Relaxed structures: AuSnBi

In AuSnBi, every Sn atom was replaced by Mg, Ge or Pb. Each began in the structure of AuSnBi, and the atoms and the lattice relaxed within its symmetry.

AuSnBi (P3m1), relaxed in PBEsol (our DFT code):
{"group": "P3m1", "cell": {"a": 4.203, "c": 5.105}, "sites": [["Au", "1a", 0, 0, 0.0016], ["Bi", "1c", "2/3", "1/3", 0.7047], ["Sn", "1b", "1/3", "2/3", 0.2564]]}

AuSnBi (P3m1), relaxed in LDA (VASP):
{"group": "P3m1", "cell": {"a": 4.154, "c": 5.108}, "sites": [["Au", "1a", 0, 0, 0.0022], ["Bi", "1c", "2/3", "1/3", 0.7014], ["Sn", "1b", "1/3", "2/3", 0.2591]]}

AuSnBi (P3m1), relaxed in r2SCAN (our DFT code):
{"group": "P3m1", "cell": {"a": 4.247, "c": 5.145}, "sites": [["Au", "1a", 0, 0, 0.0022], ["Bi", "1c", "2/3", "1/3", 0.7088], ["Sn", "1b", "1/3", "2/3", 0.2517]]}

AuSnBi (P3m1), relaxed in HSE06 (our DFT code):
{"group": "P3m1", "cell": {"a": 4.276, "c": 5.086}, "sites": [["Au", "1a", 0, 0, 0.0008], ["Bi", "1c", "2/3", "1/3", 0.7139], ["Sn", "1b", "1/3", "2/3", 0.2479]]}

AuMgBi (P3m1), unstable to distortion according to a learned potential, relaxed in LDA (VASP):
{"group": "P3m1", "cell": {"a": 4.542, "c": 3.805}, "sites": [["Au", "1a", 0, 0, 0.0471], ["Bi", "1c", "2/3", "1/3", 0.7024], ["Mg", "1b", "1/3", "2/3", 0.2132]]}

AuMgBi (P3m1), unstable to distortion according to a learned potential, relaxed in r2SCAN (our DFT code):
{"group": "P3m1", "cell": {"a": 4.598, "c": 3.944}, "sites": [["Au", "1a", 0, 0, 0.0324], ["Bi", "1c", "2/3", "1/3", 0.7197], ["Mg", "1b", "1/3", "2/3", 0.2106]]}

AuMgBi (P3m1), unstable to distortion according to a learned potential, relaxed in HSE06 (our DFT code):
{"group": "P3m1", "cell": {"a": 4.593, "c": 3.938}, "sites": [["Au", "1a", 0, 0, 0.0273], ["Bi", "1c", "2/3", "1/3", 0.7166], ["Mg", "1b", "1/3", "2/3", 0.2188]]}

AuGeBi (P3m1), relaxed in LDA (VASP):
{"group": "P3m1", "cell": {"a": 4.001, "c": 4.912}, "sites": [["Au", "1a", 0, 0, 0.0272], ["Bi", "1c", "2/3", "1/3", 0.6804], ["Ge", "1b", "1/3", "2/3", 0.2551]]}

AuGeBi (P3m1), relaxed in r2SCAN (our DFT code):
{"group": "P3m1", "cell": {"a": 4.053, "c": 4.983}, "sites": [["Au", "1a", 0, 0, 0.0271], ["Bi", "1c", "2/3", "1/3", 0.6819], ["Ge", "1b", "1/3", "2/3", 0.2537]]}

AuGeBi (P3m1), relaxed in HSE06 (our DFT code):
{"group": "P3m1", "cell": {"a": 4.109, "c": 4.855}, "sites": [["Au", "1a", 0, 0, 0.0292], ["Bi", "1c", "2/3", "1/3", 0.6873], ["Ge", "1b", "1/3", "2/3", 0.2461]]}

AuPbBi (P3m1), relaxed in LDA (VASP):
{"group": "P3m1", "cell": {"a": 4.223, "c": 5.246}, "sites": [["Au", "1a", 0, 0, 0.9832], ["Bi", "1c", "2/3", "1/3", 0.7157], ["Pb", "1b", "1/3", "2/3", 0.2638]]}

AuPbBi (P3m1), relaxed in r2SCAN (our DFT code) (doubtful: it relaxed to a cell whose proportions differ from the given one's by over 8%):
{"group": "P3m1", "cell": {"a": 4.597, "c": 4.909}, "sites": [["Au", "1a", 0, 0, 0.9643], ["Bi", "1c", "2/3", "1/3", 0.764], ["Pb", "1b", "1/3", "2/3", 0.2343]]}

AuPbBi (P3m1), relaxed in HSE06 (our DFT code) (doubtful: it relaxed to a cell whose proportions differ from the given one's by over 8%):
{"group": "P3m1", "cell": {"a": 4.63, "c": 4.829}, "sites": [["Au", "1a", 0, 0, 0.9572], ["Bi", "1c", "2/3", "1/3", 0.7697], ["Pb", "1b", "1/3", "2/3", 0.2358]]}

AuPbBi (P3m1), held on the lattice of AuSnBi, relaxed in PBEsol (our DFT code):
{"group": "P3m1", "cell": {"a": 4.204, "c": 5.104}, "sites": [["Au", "1a", 0, 0, 0.9831], ["Bi", "1c", "2/3", "1/3", 0.709], ["Pb", "1b", "1/3", "2/3", 0.2706]]}

AuPbBi (P3m1), held on the lattice of AuSnBi, relaxed in LDA (VASP):
{"group": "P3m1", "cell": {"a": 4.154, "c": 5.108}, "sites": [["Au", "1a", 0, 0, 0.9851], ["Bi", "1c", "2/3", "1/3", 0.7059], ["Pb", "1b", "1/3", "2/3", 0.2717]]}

AuPbBi (P3m1), held on the lattice of AuSnBi, relaxed in r2SCAN (our DFT code):
{"group": "P3m1", "cell": {"a": 4.246, "c": 5.145}, "sites": [["Au", "1a", 0, 0, 0.982], ["Bi", "1c", "2/3", "1/3", 0.7124], ["Pb", "1b", "1/3", "2/3", 0.2683]]}

AuPbBi (P3m1), held on the lattice of AuSnBi, relaxed in HSE06 (our DFT code):
{"group": "P3m1", "cell": {"a": 4.275, "c": 5.076}, "sites": [["Au", "1a", 0, 0, 0.9793], ["Bi", "1c", "2/3", "1/3", 0.7171], ["Pb", "1b", "1/3", "2/3", 0.2663]]}
